Trigonal AuAgCo2In2 from first principles

This crystal was modelled from AuAgCu2In2 (P3m1; itself made from Cu2In by substitution) by replacing Cu by Co.

Structure relaxed by r2SCAN in the program VASP. Also run on that structure: PBEsol+SOC (VASP). Relaxed separately: PBEsol (VASP).

Computing times, on virtual CPUs of a shared Intel Xeon server
Method | k-points | One run
r2SCAN (VASP) | 9×9×6 | not given
r2SCAN (GPAW) | 9×9×6 | 5.6 min on 8 CPUs
PBEsol (VASP) | 9×9×6 | not given
PBEsol+SOC (VASP) | 9×9×6 | not given
OFR2 (VASP) | 9×9×6 | not given
PBEsol+DMFT (w2dynamics) | 10×10×8 | not given
One run is the wall time to compute the 6-atom cell from scratch, at fixed geometry with those k-points, plus any analysis of its bands, orbitals and charges, which differs between methods. DMFT's k-points and times are for primitive cells, which can have fewer atoms, and one run covers its bands and all the iterations of its loop.

r2SCAN tends to overstate a metal's moments. The density of states is a broadened average over interpolated bands, and can be 20% or more from the value at the Fermi level itself. Bulk AuAgCo2In2 was computed with parallel spins. At its relaxed geometry under PBEsol, one antiparallel start ends within 15 meV per magnetic atom, so the true order is left open. That test may not hold for r2SCAN, which finds much larger moments.

{"space_group": "P3m1 (No. 156)", "abc_angstrom": [4.551, 4.551, 5.598], "angles": [90, 90, 120], "sites": [["Co", "1a", 0, 0, 0.0235], ["Co", "1b", 0.3333, 0.6667, 0.647], ["Ag", "1c", 0.6667, 0.3333, 0.3229], ["In", "1c", 0.6667, 0.3333, 0.8185], ["In", "1b", 0.3333, 0.6667, 0.1507], ["Au", "1a", 0, 0, 0.5373]]}

At 0 K, the machine-learned potential PET-OMat-S finds no imaginary vibration in a supercell of 48 atoms. In r2SCAN it is unstable against its elements.

Property | Method and value
Formation energy (eV/atom) | r2SCAN gives 0.140, PBEsol gives 0.139
Spin moment per atom (μB) | r2SCAN gives 0.58, PBEsol gives 0.25, PBEsol+SOC gives 0.35
Volume per atom (Å³) | r2SCAN gives 16.73, PBEsol gives 15.56
Density of states at E_F (states/eV per atom) | r2SCAN gives 0.48, PBEsol gives 0.80, PBEsol+SOC gives 0.96

It has no band gap in r2SCAN, and the states at the Fermi level are mainly Co d. Dynamical mean-field theory (PBEsol+DMFT in w2dynamics; U = 7.3 eV and J = 0.88 eV on Co d) describes the paramagnet at 600 K. Such results depend on U and J. The paramagnet is a metal whose quasiparticles are damped, so its mass enhancement is rough. It has a mass enhancement of 3.3 and unscreened d moments of up to 1.2 μB.